Relaxed structures: BSeS

One point defect at a time was put into BSeS: Se vacancy; Li interstitial. The perfect cell has 36 atoms. Its lattice was held, and the atoms relaxed.

A neutral Se vacancy in BSeS (P-1), 36-atom cell, relaxed in r2SCAN+D3(BJ):
35
Lattice="4.3717 5.5521 -6.3873 4.6991 -5.2305 -6.5049 -7.6494 -5.0847 -5.7072" pbc="T T T"
S 2.776 -3.784 -16.048
B 1.967 -5.12 -15.081
Se 1.195 -5.56 -13.373
Se 6.948 -0.696 -13.324
Se 3.002 -0.452 -13.299
Se -1.373 -0.693 -12.46
Se 1.089 -3.643 -11.965
Se -3.243 -4.101 -11.226
B -1.911 0.017 -10.7
B 0.376 -4.476 -10.373
B 6.048 0.525 -10.402
B 2.151 0.749 -10.323
S -0.124 -6.19 -10.01
S 5.591 -1.188 -9.997
S 1.684 -0.959 -9.902
S -2.729 -1.307 -9.742
B -4.061 -4.73 -9.593
S -4.638 -6.382 -9.091
S 3.938 -3.804 -8.869
S 5.649 1.485 -8.89
S 0.027 -3.554 -8.817
S 1.804 1.703 -8.789
B 3.396 -5.504 -8.506
B -0.513 -5.255 -8.473
B 5.218 -0.233 -8.466
B 1.301 0.001 -8.383
S -4.402 -3.674 -8.114
B -4.955 -5.323 -7.605
Se 4.547 -1.009 -6.834
Se 0.511 -0.742 -6.798
Se 2.449 -4.273 -5.61
Se -1.551 -4.041 -5.567
Se 0.388 1.245 -5.49
B -0.394 0.492 -3.903
S -0.92 -1.211 -3.536

A neutral Se vacancy in BSeS (P-1), 36-atom cell, relaxed in rVV10:
35
Lattice="4.4015 5.4817 -6.4606 4.6928 -5.1398 -6.5846 -7.636 -5.037 -5.7424" pbc="T T T"
S 2.77 -3.671 -16.207
B 1.979 -5.031 -15.232
Se 1.226 -5.503 -13.504
Se 6.983 -0.704 -13.475
Se 3.051 -0.502 -13.433
Se -1.327 -0.703 -12.568
Se 1.096 -3.536 -12.072
Se -3.226 -4.043 -11.338
B -1.881 0.038 -10.797
B 0.38 -4.395 -10.473
B 6.064 0.56 -10.527
B 2.163 0.762 -10.435
S -0.106 -6.128 -10.12
S 5.648 -1.179 -10.127
S 1.744 -0.966 -9.997
S -2.69 -1.305 -9.838
B -4.033 -4.677 -9.678
S -4.596 -6.34 -9.149
S 3.928 -3.715 -8.971
S 5.647 1.491 -8.988
S 0.014 -3.496 -8.893
S 1.78 1.71 -8.889
B 3.409 -5.434 -8.599
B -0.502 -5.218 -8.555
B 5.25 -0.251 -8.57
B 1.325 -0.015 -8.466
S -4.376 -3.612 -8.19
B -4.927 -5.265 -7.659
Se 4.587 -1.059 -6.927
Se 0.541 -0.777 -6.865
Se 2.421 -4.144 -5.68
Se -1.579 -3.949 -5.628
Se 0.394 1.273 -5.547
B -0.383 0.501 -3.943
S -0.882 -1.221 -3.567

A neutral Li interstitial in BSeS (P-1), 36-atom cell, spin-polarized, relaxed in r2SCAN+D3(BJ):
37
Lattice="4.3717 5.5521 -6.3873 4.6991 -5.2305 -6.5049 -7.6494 -5.0847 -5.7072" pbc="T T T"
S 2.265 -3.585 -15.078
B 1.837 -5.315 -14.638
Li 4.452 -2.502 -14.243
Se 7.131 -0.595 -13.321
Se 2.932 -0.755 -13.171
Se 1.117 -6.005 -13.013
Se -1.139 -0.628 -12.863
Se 1.037 -3.963 -11.799
Se -3.094 -3.917 -11.521
B 6.164 0.68 -10.541
B 2.08 0.875 -10.255
B 0.231 -4.699 -10.218
S 5.709 -1.046 -10.181
B -2.051 0.658 -10.078
S -0.376 -6.402 -9.94
B -3.887 -4.649 -9.938
S 1.592 -0.876 -9.919
S -4.388 -6.366 -9.59
S -2.506 -1.047 -9.646
S 3.901 -3.67 -8.956
S 5.815 1.615 -9.008
S -0.136 -3.804 -8.68
B 3.456 -5.391 -8.551
B 5.358 -0.111 -8.648
S 1.842 1.653 -8.564
S -4.255 -3.708 -8.413
B -0.731 -5.516 -8.336
B 1.306 -0.078 -8.318
B -4.738 -5.428 -8.059
Se 4.637 -0.86 -7.04
Se 0.521 -0.848 -6.741
Se 2.547 -4.114 -5.742
Se 0.53 1.185 -5.496
Se -1.644 -3.83 -5.397
Se -5.678 -4.147 -5.277
B -0.402 0.56 -3.927
S -0.882 -1.145 -3.541

A neutral Li interstitial in BSeS (P-1), 36-atom cell, spin-polarized, relaxed in rVV10:
37
Lattice="4.4015 5.4817 -6.4606 4.6928 -5.1398 -6.5846 -7.636 -5.037 -5.7424" pbc="T T T"
S 2.252 -3.509 -15.243
B 1.853 -5.256 -14.788
Li 4.478 -2.501 -14.458
Se 7.183 -0.611 -13.462
Se 2.986 -0.758 -13.295
Se 1.135 -5.951 -13.141
Se -1.07 -0.678 -12.978
Se 1.056 -3.844 -11.912
Se -3.071 -3.827 -11.624
B 6.175 0.705 -10.665
B 2.095 0.879 -10.366
B 0.241 -4.591 -10.317
S 5.745 -1.039 -10.298
B -2.039 0.652 -10.18
S -0.379 -6.303 -10.041
B -3.878 -4.571 -10.03
S 1.617 -0.888 -10.038
S -4.359 -6.305 -9.676
S -2.46 -1.071 -9.732
S 3.889 -3.582 -9.056
S 5.811 1.624 -9.11
S -0.116 -3.715 -8.751
B 5.384 -0.121 -8.741
B 3.477 -5.321 -8.633
S 1.897 1.625 -8.644
S -4.26 -3.646 -8.482
B -0.718 -5.436 -8.408
B 1.349 -0.12 -8.404
B -4.718 -5.385 -8.121
Se 4.668 -0.884 -7.113
Se 0.546 -0.898 -6.816
Se 2.519 -3.999 -5.809
Se -1.699 -3.724 -5.459
Se 0.556 1.199 -5.548
Se -5.69 -4.066 -5.317
B -0.383 0.565 -3.964
S -0.832 -1.157 -3.559
